Relaxed structures: Li9Al4

Films of Li9Al4 with (110) faces were cut to different thicknesses. Each has the bulk's composition, and bare surfaces. Indices refer to the conventional cell of the ordered crystal (C2/m). On the cubic axes of the simpler crystal in which Li and Al aren't told apart, (110) is of the type {851}. The in-plane lattice was held at the bulk's, and all atoms relaxed.

The (110) surface of Li9Al4 (P-1), 4.3 Å film, relaxed in PBE (GPAW):
13
Lattice="5.3833 -0.0005 0 -2.4907 9.2764 0 0 0 16.9533" pbc="T T F"
Li 1.229 0.396 6.348
Li 2.257 3.133 6.72
Al 3.838 0.872 7.286
Li 0.444 7.269 7.341
Li -0.319 4.263 7.627
Al 2.375 5.409 8.294
Li 2.891 8.198 8.477
Al 0.515 1.71 8.659
Li 3.209 2.856 9.326
Li -0.045 9.127 9.612
Al -0.948 6.247 9.667
Li 0.634 3.986 10.233
Li 1.661 6.723 10.605

The (110) surface of Li9Al4 (P-1), 8.7 Å film, relaxed in PBE (GPAW):
26
Lattice="5.3833 -0.0005 0 -2.4907 9.2764 0 0 0 21.2858" pbc="T T F"
Li 1.712 0.243 6.393
Al 4.474 1.381 6.923
Li 1.992 2.889 6.985
Li -0.48 4.096 7.431
Al 2.519 5.521 7.924
Li -0.054 6.766 7.947
Li 2.764 8.221 8.424
Li 2.953 0.388 8.871
Al 0.478 1.582 9.128
Li 3.377 2.987 9.438
Li 0.973 4.273 9.797
Al -1.492 5.705 10.137
Li 1.377 6.871 10.458
Li -0.979 8.447 10.828
Al 4.381 0.336 11.148
Li 1.916 1.768 11.489
Li -0.488 3.054 11.847
Al 2.411 4.459 12.158
Li -0.064 5.653 12.415
Li 3.018 7.096 12.862
Li 0.452 8.551 13.339
Al 0.37 0.52 13.362
Li 3.368 1.945 13.855
Li 0.896 3.152 14.301
Al 3.798 4.659 14.363
Li 1.177 5.798 14.893

The (110) surface of Li9Al4 (P-1), 13.0 Å film, relaxed in PBE (GPAW):
39
Lattice="5.3833 -0.0005 0 -2.4907 9.2764 0 0 0 25.6183" pbc="T T F"
Li 1.68 0.219 6.389
Al 4.409 1.341 6.883
Li 1.982 2.897 6.985
Li -0.526 4.076 7.412
Al 2.479 5.532 7.881
Li -0.088 6.745 7.925
Li 2.762 8.215 8.462
Li 2.934 0.395 8.892
Al 0.446 1.596 9.077
Li 3.367 2.989 9.513
Li 0.951 4.285 9.777
Al -1.531 5.71 10.119
Li 1.345 6.884 10.451
Li -0.991 8.413 10.835
Al 4.446 0.423 11.146
Li 1.852 1.741 11.454
Li -0.466 3.085 11.881
Al 2.452 4.485 12.131
Li -0.123 5.676 12.46
Li 2.89 7.119 12.809
Li 0.52 8.563 13.159
Al 0.436 0.477 13.487
Li 3.354 1.878 13.737
Li 1.035 3.222 14.164
Al 3.825 4.539 14.472
Li 1.388 5.826 14.783
Li -0.948 7.356 15.167
Al 1.928 8.529 15.499
Li 1.937 0.678 15.842
Li -0.48 1.974 16.105
Al 2.442 3.367 16.542
Li -0.047 4.568 16.726
Li 3.018 6.024 17.156
Li 0.485 7.494 17.693
Al -2.082 8.707 17.738
Li 3.414 0.887 18.207
Li 0.906 2.066 18.633
Al 3.862 3.621 18.735
Li 1.208 4.744 19.229
